Crystal record: BaMgSn2O6 (R3)

This crystal was modelled from CdSnO3 (R-3) by replacing 50% of the Cd by Mg in an ordered pattern, then replacing Cd by Ba.

Method
HSE06: hybrid DFT (VASP), gave the structure
r2SCAN: meta-GGA DFT (VASP), relaxed for itself
MACE-MPA-0: machine-learned potential, relaxed for itself
mBJ: DFT with a model potential (VASP), at the HSE06 geometry

Computing times, on virtual CPUs of a shared Intel Xeon server
Method | k-points | One run
HSE06 (VASP) | 3×3×3 | 8.3 min on 4 CPUs
r2SCAN (VASP) | 5×5×5 | 4.4 min on 1 CPU
mBJ (VASP) | 5×5×5 | 4.8 min on 1 CPU
MS1 (VASP) | 5×5×5 | 4.2 min on 1 CPU
DD-RSH-CAM (VASP) | 3×3×3 | 3.7 min on 6 CPUs
HSE06+BSE (VASP) | 6×6×6 | 28 min on 16 CPUs
MACE-MPA-0 | n/a | under 1 s on 1 CPU
One run is the wall time to compute the 10-atom cell from scratch, at fixed geometry with those k-points, plus any analysis of its bands, orbitals and charges, which differs between methods. One run of DD-RSH-CAM (VASP) leaves out the run for its permittivity. Semilocal runs correct the energies, forces and stresses of HSE06 (VASP) for a coarse k-mesh, and a single run's time leaves them out. The time of a method with +BSE in its name includes its semilocal bands and screening, but not the run whose gap it borrows.

The HSE06 k-mesh is coarse, which can put its gap about 0.05 eV off.

Structure
The crystal is trigonal, R3 (No. 146, hexagonal axes), with a = 5.528 Å, c = 14.962 Å. Its sites are O 9b (0.1053, 0.3134, 0.2510), 9b (0.3410, 0.3237, 0.0714); Mg 3a (0, 0, 0.1426); Ba 3a (0, 0, 0.8862); Sn 3a (0, 0, 0.3472), 3a (0, 0, 0.6570). Ba has 3 O at 2.53 Å; Mg has 6 O at 2.12 to 2.23 Å; Sn has 6 O at 2.03 to 2.15 Å.

Properties
Property | HSE06 | r2SCAN | MACE-MPA-0 | mBJ
Band gap (eV) | 3.70 | 2.62 | n/a | 3.89
Formation energy (eV/atom) | −2.143 | −2.322 | −2.205 | n/a
Volume per atom (Å³) | 13.20 | 13.23 | 13.73 | n/a
Bulk modulus (GPa) | n/a | n/a | 111 | n/a
Harmonic-mean electron mass (m_e) | 0.313 | 0.311 | n/a | 0.410
Harmonic-mean hole mass (m_e) | 2.62 | n/a | n/a | 3.06

In HSE06 the gap is indirect; the conduction edge is mainly Sn s and O s. The hybrid DD-RSH-CAM in the program VASP disagrees on the band gap, giving 4.94 eV. Excitons were added by the Bethe-Salpeter equation (HSE06+BSE, in VASP), on r2SCAN bands moved rigidly to the gap of HSE06. The equation's k-mesh and limited bands can put its refractive index 5% off, or 10% near the absorption edge. HSE06's gap is often 1 to 3 eV too narrow in a wide-gap crystal, and about 1 eV in a thin film, which puts the excitons too low by as much, and an index up to 15% too high. In HSE06+BSE, the mean refractive index at 589 nm is 2.04.

Stability
At 0 K, MACE-MPA-0 finds no imaginary vibration in a supercell of 80 atoms.